Relaxed structures: Mo2CrRuN4

Films of Mo2CrRuN4 with (11-20) faces were cut to different thicknesses. Each has the bulk's composition, and bare surfaces. The in-plane lattice was held at the bulk's, and all atoms relaxed.

Mo2CrRuN4 (P3m1), relaxed in r2SCAN+rVV10:
{"group": "P3m1", "cell": {"a": 2.799, "c": 11.084}, "sites": [["Cr", "1a", 0, 0, 0.2514], ["Mo", "1a", 0, 0, 0.0079], ["Mo", "1a", 0, 0, 0.7489], ["N", "1b", "1/3", "2/3", 0.1396], ["N", "1b", "1/3", "2/3", 0.3628], ["N", "1c", "2/3", "1/3", 0.6311], ["N", "1c", "2/3", "1/3", 0.8731], ["Ru", "1a", 0, 0, 0.4852]]}

The (11-20) surface of Mo2CrRuN4 (P3m1), 4.2 Å film, relaxed in r2SCAN:
24
Lattice="11.101 0 0 0 4.8595 0 0 0 15.7871" pbc="T T F"
N 6.895 0.91 6.412
N 9.66 0.923 6.529
N 4.395 3.852 6.482
Mo 11.007 2.351 6.631
Mo 2.805 2.766 6.561
N 1.307 4.087 6.553
Ru 5.523 2.144 6.696
Cr 8.139 2.17 6.786
Mo 2.702 0.058 7.894
Cr 8.493 0.115 7.894
Mo 11.037 0.107 7.894
N 3.849 1.635 7.894
N 1.442 1.73 7.894
N 9.764 3.306 7.894
N 7.408 3.532 7.894
Ru 5.709 4.565 7.894
Cr 8.139 2.17 9.001
Ru 5.523 2.144 9.091
Mo 11.007 2.351 9.156
Mo 2.805 2.766 9.226
N 1.307 4.087 9.234
N 9.66 0.923 9.258
N 4.395 3.852 9.305
N 6.895 0.91 9.375

The (11-20) surface of Mo2CrRuN4 (P3m1), 4.2 Å film, relaxed in PBEsol:
24
Lattice="11.0382 0 0 0 4.8271 0 0 0 15.7871" pbc="T T F"
N 6.825 0.982 6.517
N 1.321 3.949 6.535
N 4.208 3.921 6.532
N 9.607 0.875 6.577
Mo 10.964 2.36 6.642
Mo 2.808 2.558 6.577
Ru 5.53 2.388 6.699
Cr 8.152 2.199 6.771
Cr 8.438 0.128 7.894
N 3.95 1.526 7.894
N 1.402 1.575 7.894
N 9.623 3.215 7.894
N 7.3 3.518 7.894
Mo 2.763 4.774 7.894
Ru 5.683 4.769 7.894
Mo 11.027 4.787 7.894
Cr 8.152 2.199 9.016
Ru 5.53 2.388 9.088
Mo 10.964 2.36 9.146
N 9.607 0.875 9.21
Mo 2.808 2.558 9.21
N 6.825 0.982 9.27
N 1.321 3.949 9.252
N 4.208 3.921 9.256

The (11-20) surface of Mo2CrRuN4 (P3m1), 4.2 Å film, relaxed in r2SCAN+rVV10:
24
Lattice="11.0838 0 0 0 4.8478 0 0 0 15.7871" pbc="T T F"
N 6.888 0.908 6.424
N 9.644 0.914 6.532
N 4.378 3.857 6.486
Mo 10.989 2.345 6.631
Mo 2.801 2.74 6.561
N 1.308 4.07 6.553
Ru 5.521 2.156 6.697
Cr 8.131 2.178 6.784
Mo 2.706 0.046 7.894
Cr 8.471 0.121 7.894
Mo 11.021 0.097 7.894
N 3.853 1.625 7.894
N 1.442 1.713 7.894
N 9.738 3.292 7.894
N 7.386 3.524 7.894
Ru 5.694 4.573 7.894
Cr 8.131 2.178 9.003
Ru 5.521 2.156 9.09
Mo 10.989 2.345 9.156
Mo 2.801 2.74 9.226
N 1.308 4.07 9.234
N 9.644 0.914 9.255
N 4.378 3.857 9.301
N 6.888 0.908 9.363

The (11-20) surface of Mo2CrRuN4 (P3m1), 5.6 Å film, relaxed in r2SCAN:
32
Lattice="11.101 0 0 0 4.8595 0 0 0 17.1806" pbc="T T F"
N 6.867 1.007 6.448
N 1.318 3.952 6.511
N 4.231 3.978 6.482
N 9.623 0.879 6.643
Mo 2.811 2.537 6.55
Cr 8.288 2.239 6.745
Mo 11.024 2.409 6.726
Ru 5.568 2.344 6.84
Ru 5.716 4.784 7.613
N 1.475 1.579 7.83
N 9.562 3.291 7.83
Mo 2.807 4.822 7.81
Mo 11.071 4.849 7.832
Cr 8.358 0.08 7.931
N 4 1.621 7.855
N 7.192 3.367 7.854
Cr 8.358 2.509 9.249
N 7.192 0.937 9.327
Mo 11.071 2.419 9.348
N 4 4.05 9.326
N 9.562 0.862 9.35
Mo 2.807 2.392 9.37
N 1.475 4.008 9.351
Ru 5.716 2.354 9.568
Ru 5.568 4.773 10.34
Cr 8.288 4.668 10.436
N 9.623 3.308 10.538
Mo 11.024 4.838 10.455
Mo 2.811 0.107 10.631
N 1.318 1.523 10.67
N 4.231 1.548 10.698
N 6.867 3.437 10.733

The (11-20) surface of Mo2CrRuN4 (P3m1), 5.6 Å film, relaxed in PBEsol:
32
Lattice="11.0382 0 0 0 4.8271 0 0 0 17.1806" pbc="T T F"
N 6.833 1.004 6.452
N 1.322 3.924 6.521
N 4.214 3.935 6.492
N 9.569 0.879 6.645
Mo 2.79 2.509 6.557
Mo 10.959 2.396 6.72
Cr 8.233 2.227 6.757
Ru 5.543 2.364 6.847
Ru 5.68 4.782 7.632
N 1.455 1.568 7.838
Mo 2.793 4.779 7.822
Mo 11.008 4.815 7.834
Cr 8.31 0.073 7.928
N 3.997 1.591 7.861
N 7.126 3.332 7.881
N 9.513 3.266 7.85
N 7.126 0.918 9.3
N 9.513 0.853 9.33
Mo 11.008 2.401 9.346
Cr 8.31 2.487 9.253
N 1.455 3.982 9.343
N 3.997 4.005 9.32
Mo 2.793 2.366 9.359
Ru 5.68 2.368 9.549
Ru 5.543 4.777 10.334
Cr 8.233 4.64 10.424
N 9.569 3.292 10.535
Mo 10.959 4.809 10.46
Mo 2.79 0.096 10.623
N 1.322 1.51 10.66
N 4.214 1.522 10.689
N 6.833 3.417 10.728

The (11-20) surface of Mo2CrRuN4 (P3m1), 5.6 Å film, relaxed in r2SCAN+rVV10:
32
Lattice="11.0838 0 0 0 4.8478 0 0 0 17.1806" pbc="T T F"
N 6.863 0.993 6.456
Mo 2.809 2.526 6.55
N 1.32 3.947 6.512
N 4.226 3.971 6.481
N 9.609 0.877 6.64
Cr 8.276 2.238 6.746
Mo 11.006 2.407 6.724
Ru 5.567 2.34 6.834
Ru 5.697 4.776 7.626
N 1.472 1.577 7.832
N 9.542 3.284 7.835
Mo 2.802 4.808 7.813
Mo 11.052 4.84 7.835
Cr 8.338 0.079 7.926
N 4.002 1.613 7.86
N 7.172 3.352 7.862
N 7.172 0.929 9.318
N 9.542 0.86 9.346
Mo 11.052 2.416 9.346
Cr 8.338 2.503 9.254
N 1.472 4.001 9.349
N 4.002 4.037 9.321
Mo 2.802 2.384 9.368
Ru 5.697 2.353 9.555
Ru 5.567 4.764 10.347
Cr 8.276 4.662 10.434
N 9.609 3.3 10.54
Mo 11.006 4.831 10.457
Mo 2.809 0.103 10.631
N 1.32 1.523 10.669
N 4.226 1.547 10.7
N 6.863 3.417 10.725

The (11-20) surface of Mo2CrRuN4 (P3m1), 7.0 Å film, relaxed in r2SCAN:
40
Lattice="11.101 0 0 0 4.8595 0 0 0 18.5742" pbc="T T F"
N 6.849 1.042 6.354
N 1.332 3.958 6.401
Mo 2.835 2.549 6.494
N 4.182 3.999 6.473
Mo 10.999 2.527 6.622
N 9.619 0.863 6.658
Cr 8.288 2.156 6.749
Ru 5.526 2.315 6.738
Ru 5.747 4.784 7.579
N 1.408 1.602 7.769
N 4 1.625 7.824
Mo 2.799 4.844 7.801
Mo 11.059 4.766 7.762
N 9.588 3.204 7.908
N 7.209 3.345 7.888
Cr 8.382 0.009 8.002
N 9.626 0.787 9.287
N 6.998 0.867 9.287
Mo 2.786 2.422 9.287
Cr 8.366 2.406 9.287
Mo 11.062 2.522 9.287
Ru 5.794 2.669 9.287
N 1.424 4.049 9.287
N 4.076 4.012 9.287
Cr 8.382 0.009 10.573
N 4 1.625 10.75
N 9.588 3.204 10.666
N 7.209 3.345 10.686
N 1.408 1.602 10.806
Mo 2.799 4.844 10.773
Mo 11.059 4.766 10.812
Ru 5.747 4.784 10.995
Cr 8.288 2.156 11.826
Ru 5.526 2.315 11.836
N 9.619 0.863 11.916
Mo 10.999 2.527 11.952
Mo 2.835 2.549 12.08
N 4.182 3.999 12.101
N 6.849 1.042 12.221
N 1.332 3.958 12.173

The (11-20) surface of Mo2CrRuN4 (P3m1), 7.0 Å film, relaxed in PBEsol:
40
Lattice="11.0382 0 0 0 4.8271 0 0 0 18.5742" pbc="T T F"
N 6.82 1.036 6.39
Mo 2.794 2.516 6.512
N 1.324 3.934 6.475
N 4.167 3.961 6.478
Mo 10.939 2.443 6.649
N 9.556 0.862 6.662
Ru 5.5 2.339 6.741
Cr 8.227 2.171 6.766
Ru 5.704 4.778 7.609
N 1.417 1.584 7.805
N 4 1.601 7.823
Mo 2.787 4.791 7.812
Mo 10.997 4.776 7.82
N 9.551 3.205 7.913
N 7.154 3.323 7.904
Cr 8.325 0.019 7.998
N 9.544 0.801 9.287
N 6.903 0.855 9.287
Mo 2.791 2.387 9.287
Cr 8.324 2.406 9.287
Mo 11.019 2.428 9.287
Ru 5.752 2.66 9.287
N 1.43 4.008 9.287
N 4.072 3.977 9.287
Cr 8.325 0.019 10.576
N 9.551 3.205 10.662
N 7.154 3.323 10.67
N 1.417 1.584 10.769
N 4 1.601 10.751
Mo 2.787 4.791 10.762
Mo 10.997 4.776 10.754
Ru 5.704 4.778 10.965
Cr 8.227 2.171 11.809
Ru 5.5 2.339 11.833
N 9.556 0.862 11.912
Mo 10.939 2.443 11.926
Mo 2.794 2.516 12.063
N 1.324 3.934 12.099
N 4.167 3.961 12.096
N 6.82 1.036 12.184

The (11-20) surface of Mo2CrRuN4 (P3m1), 7.0 Å film, relaxed in r2SCAN+rVV10:
40
Lattice="11.0838 0 0 0 4.8478 0 0 0 18.5742" pbc="T T F"
N 6.847 1.026 6.374
N 1.333 3.954 6.412
Mo 2.832 2.539 6.498
N 4.174 3.993 6.478
Mo 10.983 2.524 6.625
N 9.606 0.862 6.66
Ru 5.527 2.312 6.734
Cr 8.279 2.159 6.752
Ru 5.729 4.776 7.603
N 1.406 1.6 7.777
N 4.003 1.622 7.83
Mo 2.795 4.832 7.804
Mo 11.041 4.763 7.776
N 9.567 3.199 7.912
N 7.188 3.33 7.892
Cr 8.362 0.007 8
N 9.605 0.787 9.287
N 6.973 0.855 9.287
Mo 2.786 2.416 9.287
Cr 8.349 2.403 9.287
Mo 11.046 2.506 9.287
Ru 5.778 2.644 9.287
N 1.425 4.041 9.287
N 4.081 4.006 9.287
Cr 8.362 0.007 10.574
N 4.003 1.622 10.744
N 9.567 3.199 10.662
N 7.188 3.33 10.682
N 1.406 1.6 10.797
Mo 2.795 4.832 10.77
Mo 11.041 4.763 10.798
Ru 5.729 4.776 10.971
Cr 8.279 2.159 11.823
Ru 5.527 2.312 11.84
N 9.606 0.862 11.914
Mo 10.983 2.524 11.949
Mo 2.832 2.539 12.076
N 4.174 3.993 12.097
N 6.847 1.026 12.2
N 1.333 3.954 12.162
